Relaxed structures: Ca4Cu3Zn

In Ca4Cu3Zn, every Cu atom was replaced by Mn or Pd. Each began in the structure of Ca4Cu3Zn, and the atoms and the lattice relaxed within its symmetry.

Ca4Cu3Zn (Pmm2), relaxed in PBEsol (VASP):
{"group": "Pmm2", "cell": {"a": 4.117, "b": 4.228, "c": 10.787}, "sites": [["Ca", "1a", 0, 0, 0], ["Ca", "1b", 0, 0.5, 0.2934], ["Ca", "1c", 0.5, 0, 0.5048], ["Ca", "1d", 0.5, 0.5, 0.7825], ["Cu", "1a", 0, 0, 0.7024], ["Cu", "1b", 0, 0.5, 0.5858], ["Cu", "1c", 0.5, 0, 0.2069], ["Zn", "1d", 0.5, 0.5, 0.0849]]}

Ca4Cu3Zn (Pmm2), relaxed in AM05 (SIESTA):
{"group": "Pmm2", "cell": {"a": 4.052, "b": 4.231, "c": 10.877}, "sites": [["Ca", "1a", 0, 0, 0.9988], ["Ca", "1b", 0, 0.5, 0.2935], ["Ca", "1c", 0.5, 0, 0.5039], ["Ca", "1d", 0.5, 0.5, 0.7846], ["Cu", "1a", 0, 0, 0.7031], ["Cu", "1b", 0, 0.5, 0.5867], ["Cu", "1c", 0.5, 0, 0.2065], ["Zn", "1d", 0.5, 0.5, 0.0838]]}

Ca4Mn3Zn (Pmm2), spin-polarized, relaxed in PBEsol (VASP):
{"group": "Pmm2", "cell": {"a": 3.981, "b": 4.411, "c": 11.399}, "sites": [["Ca", "1a", 0, 0, 0.9982], ["Ca", "1b", 0, 0.5, 0.2941], ["Ca", "1c", 0.5, 0, 0.4986], ["Ca", "1d", 0.5, 0.5, 0.7922], ["Mn", "1a", 0, 0, 0.7039], ["Mn", "1b", 0, 0.5, 0.5864], ["Mn", "1c", 0.5, 0, 0.1993], ["Zn", "1d", 0.5, 0.5, 0.0882]]}

Ca4Mn3Zn (Pmm2), spin-polarized, relaxed in AM05 (SIESTA):
{"group": "Pmm2", "cell": {"a": 3.845, "b": 4.435, "c": 11.513}, "sites": [["Ca", "1a", 0, 0, 0.9957], ["Ca", "1b", 0, 0.5, 0.2952], ["Ca", "1c", 0.5, 0, 0.4969], ["Ca", "1d", 0.5, 0.5, 0.7955], ["Mn", "1a", 0, 0, 0.7039], ["Mn", "1b", 0, 0.5, 0.588], ["Mn", "1c", 0.5, 0, 0.1989], ["Zn", "1d", 0.5, 0.5, 0.0869]]}

Ca4Pd3Zn (Pmm2), relaxed in AM05 (SIESTA):
{"group": "Pmm2", "cell": {"a": 3.986, "b": 4.323, "c": 10.786}, "sites": [["Ca", "1a", 0, 0, 0.9989], ["Ca", "1b", 0, 0.5, 0.296], ["Ca", "1c", 0.5, 0, 0.5077], ["Ca", "1d", 0.5, 0.5, 0.778], ["Pd", "1a", 0, 0, 0.7219], ["Pd", "1b", 0, 0.5, 0.5678], ["Pd", "1c", 0.5, 0, 0.2083], ["Zn", "1d", 0.5, 0.5, 0.0823]]}

Ca4Pd3Zn (Pmm2), held on the lattice of Ca4Cu3Zn, relaxed in r2SCAN (VASP):
{"group": "Pmm2", "cell": {"a": 4.234, "b": 4.266, "c": 10.796}, "sites": [["Ca", "1a", 0, 0, 0.9994], ["Ca", "1b", 0, 0.5, 0.2957], ["Ca", "1c", 0.5, 0, 0.5063], ["Ca", "1d", 0.5, 0.5, 0.7772], ["Pd", "1a", 0, 0, 0.7227], ["Pd", "1b", 0, 0.5, 0.5678], ["Pd", "1c", 0.5, 0, 0.2084], ["Zn", "1d", 0.5, 0.5, 0.0834]]}

Ca4Pd3Zn (Pmm2), held on the lattice of Ca4Cu3Zn, relaxed in PBEsol (VASP):
{"group": "Pmm2", "cell": {"a": 4.114, "b": 4.231, "c": 10.787}, "sites": [["Ca", "1a", 0, 0, 0.9991], ["Ca", "1b", 0, 0.5, 0.2958], ["Ca", "1c", 0.5, 0, 0.5071], ["Ca", "1d", 0.5, 0.5, 0.777], ["Pd", "1a", 0, 0, 0.7229], ["Pd", "1b", 0, 0.5, 0.5676], ["Pd", "1c", 0.5, 0, 0.2093], ["Zn", "1d", 0.5, 0.5, 0.0822]]}

Ca4Pd3Zn (Pmm2), held on the lattice of Ca4Cu3Zn, relaxed in AM05 (SIESTA):
{"group": "Pmm2", "cell": {"a": 4.059, "b": 4.23, "c": 10.853}, "sites": [["Ca", "1a", 0, 0, 0.9984], ["Ca", "1b", 0, 0.5, 0.2956], ["Ca", "1c", 0.5, 0, 0.5073], ["Ca", "1d", 0.5, 0.5, 0.7784], ["Pd", "1a", 0, 0, 0.7222], ["Pd", "1b", 0, 0.5, 0.5673], ["Pd", "1c", 0.5, 0, 0.2101], ["Zn", "1d", 0.5, 0.5, 0.0816]]}
